Computed properties of Lu2Fe17 (R-3m)

Lu2Fe17 was modelled from Y2Fe17 (R-3m) by replacing Y by Lu.

How was it computed?
Our DFT code relaxed the cell in PBEsol, with our DFT code's soft PAW datasets, plane waves to 420 eV, Gaussian smearing of 0.1 eV. That geometry also served for the hybrid HSE06 (our DFT code). A copy was also relaxed with the machine-learned potential MACE-MPA-0.

Computing times, on virtual CPUs of a shared AMD EPYC server
Method | k-points | One run
PBEsol (our DFT code) | 5×5×5 | 2.4 min on 1 CPU
r2SCAN (VASP) | 5×5×5 | not given
HSE06 (our DFT code) | 5×5×5 | 1.7 min on 16 CPUs
MACE-MPA-0 | n/a | under 1 s on 1 CPU
PBEsol+DMFT (w2dynamics) | 6×6×6 | not given
One run is the wall time to compute the 19-atom cell from scratch, at fixed geometry with those k-points, plus any analysis of its bands, orbitals and charges, which differs between methods. DMFT's k-points and times are for primitive cells, which can have fewer atoms, and one run covers its bands and all the iterations of its loop.

HSE06 tends to make a metal's bands too wide and its moments too large, so a GGA is often nearer to measurement. The spins were started parallel, and another order may lie lower.

Where are the atoms?
The crystal is trigonal (R-3m). Its primitive cell in POSCAR format:
Lu2Fe17
1.0
4.0722 2.3511 4.0302
-4.0722 2.3511 4.0302
0 -4.7022 4.0302
Fe Lu
17 2
Direct
0.0949 0.0949 0.0949
0.9051 0.9051 0.9051
0 0 0.5
0.5 0 0
0 0.5 0
0.3013 0.6987 0
0.6987 0.3013 0
0 0.3013 0.6987
0 0.6987 0.3013
0.6987 0 0.3013
0.3013 0 0.6987
0.3412 0.8395 0.3412
0.6588 0.1605 0.6588
0.3412 0.3412 0.8395
0.6588 0.6588 0.1605
0.8395 0.3412 0.3412
0.1605 0.6588 0.6588
0.3411 0.3411 0.3411
0.6589 0.6589 0.6589

What is known of its stability?
At 0 K, MACE-MPA-0 finds no imaginary vibration at the zone centre.

What does the calculation predict?
Property | Method and value
Formation energy (eV/atom) | PBEsol gives −0.020, MACE-MPA-0 gives −0.030
Spin moment per atom (μB) | PBEsol gives 1.60, HSE06 gives 2.31
Volume per atom (Å³) | PBEsol gives 12.19, MACE-MPA-0 gives 13.38
Bulk modulus (GPa) | MACE-MPA-0 gives 116

It has no band gap in PBEsol, and the states at the Fermi level are mainly Fe d. It has none in HSE06 either. Dynamical mean-field theory (PBEsol+DMFT in w2dynamics; U = 6.6 eV and J = 0.82 eV on Fe d; no 4f states) describes the paramagnet at 600 K. Such results depend on U and J. The paramagnet is a metal whose quasiparticles are damped, so its mass enhancement is rough. It has a mass enhancement of 2.6 and unscreened d moments of up to 1.3 μB.